Crystal record: PrFe2GaP (I4mm)

PrFe2GaP was derived from PrFe2GaSb (I4mm; itself made from PrFe2Ge2 by substitution) by replacing Sb by P.

The geometry is from LDA (VASP, 450 eV cutoff) under symmetry constraints.

Computing times, on virtual CPUs of a shared server
Method | k-points | One run
LDA (VASP) | 10×10×10 | 95 s on 1 CPU
One run is the wall time to compute the 5-atom cell from scratch, at fixed geometry with those k-points, plus any analysis of its bands, orbitals and charges, which differs between methods.

The properties listed below are for a state without spin. A further run found that under LDA a magnetic state lies lower, so the missing moment comes from the set-up and isn't that functional's prediction. The formation energy's elemental references include orthorhombic P. LDA: The 4f electrons are frozen in the core as in Pr3+, so there are no 4f levels or moments. The density of states is a broadened average over interpolated bands, and can be 20% or more from the value at the Fermi level itself.

The crystal is tetragonal (I4mm). Its primitive cell in fractional coordinates:
a, b, c = 3.931, 3.931, 5.634 Å; α, β, γ = 110.42°, 69.58°, 90°
Fe 0.2594 0.2406 0.4812
Fe 0.7594 0.7406 0.4812
Ga 0.6317 0.3683 0.7365
P 0.3531 0.6469 0.2938
Pr 0.9964 0.0036 0.0072

Property | LDA
Formation energy (eV/atom) | −0.767
Volume per atom (Å³) | 15.15
Density of states at E_F (states/eV per atom) | 0.69

It has no band gap in LDA, and the states at the Fermi level are mainly Fe d. The machine-learned potential MACE-MPA-0 has no result, as it relaxes the parent to another structure.